Relaxed structures: TaS2

In a sheet of TaS2, every Ta atom was replaced by V or Nb. Each began in the structure of TaS2, and the atoms and the in-plane lattice relaxed within its symmetry.

A sheet of VS2, held on the lattice of TaS2, spin-polarized, relaxed in PBE (GPAW):
3
Lattice="3.3413 0 0 -1.6706 2.8936 0 0 0 16.1337" pbc="T T F"
S 1.671 0.965 6.608
V 0 0 8.067
S 1.671 0.965 9.526
